Computed properties of HfTiPt2S8 (C2/m)

This crystal was derived from HfTiSn2S8 (C2/m; itself made from SnS2 by substitution) by replacing Sn by Pt.

Structure relaxed by r2SCAN in the program VASP. Also run on that structure: the hybrid HSE06 (VASP). Relaxed separately: PBE (VASP).

Computing times, on virtual CPUs of a shared server
Method | k-points | One run
r2SCAN (VASP) | 6×6×6 | not given
r2SCAN (GPAW) | 6×6×6 | 7.9 min on 8 CPUs
PBE (VASP) | 6×6×6 | not given
TASK (GPAW) | 6×6×6 | 4.5 min on 8 CPUs
HSE06 (VASP) | 3×3×3 | not given
One run is the wall time to compute the 12-atom cell from scratch, at fixed geometry with those k-points, plus any analysis of its bands, orbitals and charges, which differs between methods.

A machine-learned potential finds that this structure, once disturbed, distorts and gains at least 8 meV per atom. The HSE06 k-mesh misses a band edge, which was reached by a step of 0.16 eV along the r2SCAN bands. Spin-orbit coupling is left out of the properties listed below, though the crystal holds Pt. The formation energy's elemental references include the S8 molecule.

The crystal is monoclinic (C2/m). Its primitive cell in POSCAR format:
HfTiPt2S8
1.0
2.0242 3.6 5.6848
2.0242 -3.6 5.6848
3.923 0 -5.9007
S Ti Pt Hf
8 1 2 1
Direct
0.2625 0.2625 0.7382
0.2421 0.7572 0.2414
0.2529 0.2529 0.2779
0.7572 0.2421 0.2414
0.7375 0.7375 0.2618
0.7579 0.2428 0.7586
0.7471 0.7471 0.7221
0.2428 0.7579 0.7586
0 0 0
0 0.5 0.5
0.5 0 0.5
0 0 0.5

Band gap (eV): r2SCAN gives 0.49, HSE06 gives 1.14, PBE gives 0.26
Formation energy (eV/atom): r2SCAN gives −0.974, PBE gives −0.800
Volume per atom (Å³): r2SCAN gives 20.55, PBE gives 20.89
Harmonic-mean electron mass (m_e): r2SCAN gives 0.442

In r2SCAN the gap is indirect; the valence edge is mainly S p and Pt d; the conduction edge is mainly Pt d and Ti d.

At 0 K, the machine-learned potential PET-MAD-S 1.6 finds it unstable, with imaginary vibration at the zone centre (down to 77i cm⁻¹).